Monoclinic Zr4Sc2C3 from first principles

Zr4Sc2C3 was modelled from Sc2C (R-3m) by replacing 66.7% of the Sc by Zr in an ordered pattern.

Our DFT code relaxed the cell in r2SCAN, with our DFT code's soft PAW datasets, plane waves to 500 eV, Gaussian smearing of 0.1 eV. A copy was also relaxed with the hybrid HSE06 (our DFT code), PBEsol (our DFT code) and the machine-learned potential PET-OMat-S.

Computing times, on virtual CPUs of a shared AMD EPYC server
Method | k-points | One run
r2SCAN (our DFT code) | 6×6×6 | 75 s on 1 CPU
r2SCAN (VASP) | 6×6×6 | not given
PBEsol (our DFT code) | 6×6×6 | 43 s on 1 CPU
r2SCAN+rVV10 (our DFT code) | 6×6×6 | 51 s on 1 CPU
HISS (our DFT code) | 6×6×6 | 96 s on 4 CPUs
HSE06 (our DFT code) | 6×6×6 | 1.8 min on 4 CPUs
PET-OMat-S | n/a | under 1 s on 1 CPU
One run is the wall time to compute the 9-atom cell from scratch, at fixed geometry with those k-points, plus any analysis of its bands, orbitals and charges, which differs between methods.

The formation energy's elemental references include diamond-cubic C. HSE06 tends to make a metal's bands too wide and its moments too large, so a GGA is often nearer to measurement. The density of states is a broadened average over interpolated bands, and can be 20% or more from the value at the Fermi level itself.

Property | r2SCAN | HSE06 | PBEsol | PET-OMat-S
Formation energy (eV/atom) | −0.721 | −0.705 | −0.627 | −0.601
Volume per atom (Å³) | 17.38 | 17.21 | 16.86 | 17.38
Bulk modulus (GPa) | n/a | n/a | 113 | 103
Density of states within 0.4 eV of E_F (states/eV per atom) | 0.58 | 0.44 | 0.69 | n/a
Shear modulus (GPa) | n/a | n/a | 62 | 47
Debye temperature from elasticity (K) | n/a | n/a | 440 | 386

It has no band gap in r2SCAN, and the states at the Fermi level are mainly Zr d and Sc d. It has none in HISS or HSE06 either.

At 0 K, r2SCAN finds no imaginary vibration at the zone centre.

The crystal is monoclinic (C2/m). Its primitive cell in extended XYZ format, in Å:
9
Lattice="0.0027 5.7788 -0.0012 -5.0005 2.887 -0.0024 -1.6648 0.9612 5.4107" pbc="T T T"
C -4.979 2.924 -0.002
C -1.687 2.852 -0.001
C -3.332 5.777 -0.002
Zr -1.664 2.915 4.165
Zr -5.019 8.651 4.163
Zr -3.309 3.864 1.243
Zr -1.664 6.714 1.243
Sc -3.305 5.762 4.154
Sc -5.023 6.754 1.251